Monoclinic Sr2Ir2Si from first principles

The starting structure is a calculated one from the Open Quantum Materials Database.

Method
Structure relaxed by r2SCAN in the program VASP. Relaxed separately: PBEsol (Quantum ESPRESSO) and the machine-learned potential PET-OMat-S.

Computing times, on virtual CPUs of a shared Intel Xeon server
Method | k-points | One run
r2SCAN (VASP) | 6×6×5 | not given
r2SCAN (GPAW) | 6×6×5 | 4.5 min on 8 CPUs
PBEsol (Quantum ESPRESSO) | 6×6×5 | not given
v2-sregTM (VASP) | 6×6×5 | not given
PET-OMat-S | n/a | under 1 s on 1 CPU
One run is the wall time to compute the 10-atom cell from scratch, at fixed geometry with those k-points, plus any analysis of its bands, orbitals and charges, which differs between methods.

The density of states is a broadened average over interpolated bands, and can be 20% or more from the value at the Fermi level itself.

Structure
data_Sr2Ir2Si
_symmetry_space_group_name_H-M 'C2/c'
_symmetry_Int_Tables_number 15
_cell_length_a 9.859
_cell_length_b 6.19
_cell_length_c 7.442
_cell_angle_alpha 90
_cell_angle_beta 100.06
_cell_angle_gamma 90
loop_
_atom_site_label
_atom_site_fract_x
_atom_site_fract_y
_atom_site_fract_z
Si1 0 0.5558 0.25
Sr1 0.1469 0.1284 0.1361
Ir1 0.1304 0.6401 0.0099

Properties
Property | Method and value
Formation energy (eV/atom) | r2SCAN gives −0.639, PBEsol gives −0.539, PET-OMat-S gives −0.556
Volume per atom (Å³) | r2SCAN gives 22.36, PBEsol gives 21.75, PET-OMat-S gives 22.75
Bulk modulus (GPa) | PET-OMat-S gives 79
Density of states at E_F (states/eV per atom) | r2SCAN gives 0.33, PBEsol gives 0.36

It has no band gap in r2SCAN.

Stability
At 0 K, PET-OMat-S finds no imaginary vibration in a supercell of 80 atoms.